Relaxed structures: CoPdNi4

In CoPdNi4, a fraction x of the Co atoms was replaced by Mn. Every composition used one cell of 12 atoms with 2 of these sites, and the atoms and the lattice relaxed.

CoPdNi4 (P4mm), spin-polarized, relaxed in r2SCAN:
{"group": "P4mm", "cell": {"a": 2.541, "c": 10.585}, "sites": [["Co", "1a", 0, 0, 0.8181], ["Ni", "1a", 0, 0, 0.1843], ["Ni", "1a", 0, 0, 0.4978], ["Ni", "1b", 0.5, 0.5, 0.3404], ["Ni", "1b", 0.5, 0.5, 0.6585], ["Pd", "1b", 0.5, 0.5, 0.001]]}

CoPdNi4 (P4mm), spin-polarized, relaxed in PBEsol:
{"group": "P4mm", "cell": {"a": 2.533, "c": 10.455}, "sites": [["Co", "1b", 0.5, 0.5, 0.818], ["Ni", "1a", 0, 0, 0.3404], ["Ni", "1a", 0, 0, 0.6607], ["Ni", "1b", 0.5, 0.5, 0.183], ["Ni", "1b", 0.5, 0.5, 0.4984], ["Pd", "1a", 0, 0, 0.9996]]}

CoPdNi4 (P4mm), spin-polarized, relaxed in r2SCAN+rVV10:
{"group": "P4mm", "cell": {"a": 2.532, "c": 10.539}, "sites": [["Co", "1b", 0.5, 0.5, 0.8182], ["Ni", "1a", 0, 0, 0.3404], ["Ni", "1a", 0, 0, 0.6586], ["Ni", "1b", 0.5, 0.5, 0.1841], ["Ni", "1b", 0.5, 0.5, 0.4978], ["Pd", "1a", 0, 0, 0.001]]}

MnCoPd2Ni8 (I4mm), spin-polarized, relaxed in PBEsol:
{"group": "I4mm", "cell": {"a": 3.598, "c": 21.004}, "sites": [["Co", "2a", 0, 0, 0.9093], ["Mn", "2a", 0, 0, 0.4091], ["Ni", "2a", 0, 0, 0.0924], ["Ni", "2a", 0, 0, 0.2482], ["Ni", "2a", 0, 0, 0.5929], ["Ni", "2a", 0, 0, 0.7485], ["Ni", "4b", 0, 0.5, 0.1703], ["Ni", "4b", 0, 0.5, 0.328], ["Pd", "4b", 0, 0.5, 0.0015]]}

MnCoPd2Ni8 (I4mm), spin-polarized, relaxed in r2SCAN+rVV10:
{"group": "I4mm", "cell": {"a": 3.617, "c": 21.093}, "sites": [["Co", "2a", 0, 0, 0.9097], ["Mn", "2a", 0, 0, 0.4086], ["Ni", "2a", 0, 0, 0.0933], ["Ni", "2a", 0, 0, 0.248], ["Ni", "2a", 0, 0, 0.5935], ["Ni", "2a", 0, 0, 0.7481], ["Ni", "4b", 0, 0.5, 0.1703], ["Ni", "4b", 0, 0.5, 0.3262], ["Pd", "4b", 0, 0.5, 0.0029]]}

MnPdNi4 (P4mm), spin-polarized, relaxed in r2SCAN:
{"group": "P4mm", "cell": {"a": 2.655, "c": 10.161}, "sites": [["Mn", "1b", 0.5, 0.5, 0.8156], ["Ni", "1a", 0, 0, 0.3412], ["Ni", "1a", 0, 0, 0.6489], ["Ni", "1b", 0.5, 0.5, 0.1911], ["Ni", "1b", 0.5, 0.5, 0.4937], ["Pd", "1a", 0, 0, 0.0094]]}

MnPdNi4 (P4mm), spin-polarized, relaxed in PBEsol:
{"group": "P4mm", "cell": {"a": 2.604, "c": 10.254}, "sites": [["Mn", "1b", 0.5, 0.5, 0.8164], ["Ni", "1a", 0, 0, 0.3412], ["Ni", "1a", 0, 0, 0.6536], ["Ni", "1b", 0.5, 0.5, 0.1882], ["Ni", "1b", 0.5, 0.5, 0.4951], ["Pd", "1a", 0, 0, 0.0055]]}
